Computed properties of LaRhF6 (R-3)

This crystal was modelled from BiRhF6 (R-3) by replacing Bi by La. Relaxed with PBEsol (our DFT code) in place of PBEsol (VASP), this cell has proportions that differ by 6%, so its geometry is uncertain.

PBEsol: plane-wave DFT (VASP), gave the structure
HSE06: hybrid DFT (our DFT code), at the PBEsol geometry
SevenNet-0: machine-learned potential, relaxed for itself
r2SCAN: meta-GGA DFT (our DFT code), relaxed for itself

Computing times, on virtual CPUs of a shared AMD EPYC server
Method | k-points | One run
PBEsol (VASP) | 6×6×6 | not given
r2SCAN (our DFT code) | 6×6×6 | 19 s on 1 CPU
HSE06 (our DFT code) | 3×3×3 | 28 s on 1 CPU
HISS (our DFT code) | 3×3×3 | 29 s on 1 CPU
SevenNet-0 | n/a | under 1 s on 1 CPU
One run is the wall time to compute the 8-atom cell from scratch, at fixed geometry with those k-points, plus any analysis of its bands, orbitals and charges, which differs between methods.

Trigonal, R-3 (No. 148, hexagonal axes), with a = 5.463 Å, c = 14.993 Å
F 18f (0.0354, 0.3823, 0.2440)
Rh 3b (0, 0, 1/2)
La 3a (0, 0, 0)

La has 6 F at 2.32 Å; Rh has 6 F at 1.97 Å.

Property | PBEsol | HSE06 | SevenNet-0 | r2SCAN
Band gap (eV) | 1.94 | 4.53 | n/a | 2.62
Formation energy (eV/atom) | −2.791 | n/a | −2.765 | −3.070
Volume per atom (Å³) | 16.15 | n/a | 16.86 | 15.51
Mean static permittivity | 6.6 | n/a | n/a | 7.2
Bulk modulus (GPa) | 7 | n/a | 14 | 17
Mean electronic permittivity | 2.79 | n/a | n/a | 2.66
Shear modulus (GPa) | 12 | n/a | 13 | 11
Debye temperature from elasticity (K) | 203 | n/a | 216 | 200
Highest TO phonon at Γ (cm⁻¹) | 585 | n/a | 514 | 576

In PBEsol the gap is nearly direct; the valence edge is mainly Rh d and F p; the conduction edge is mainly Rh d. In our DFT code, PBEsol gives a volume per atom of 17.45 Å³. The hybrid HISS in our DFT code disagrees on the band gap, giving 5.86 eV.

At 0 K, PBEsol finds no imaginary vibration at the zone centre.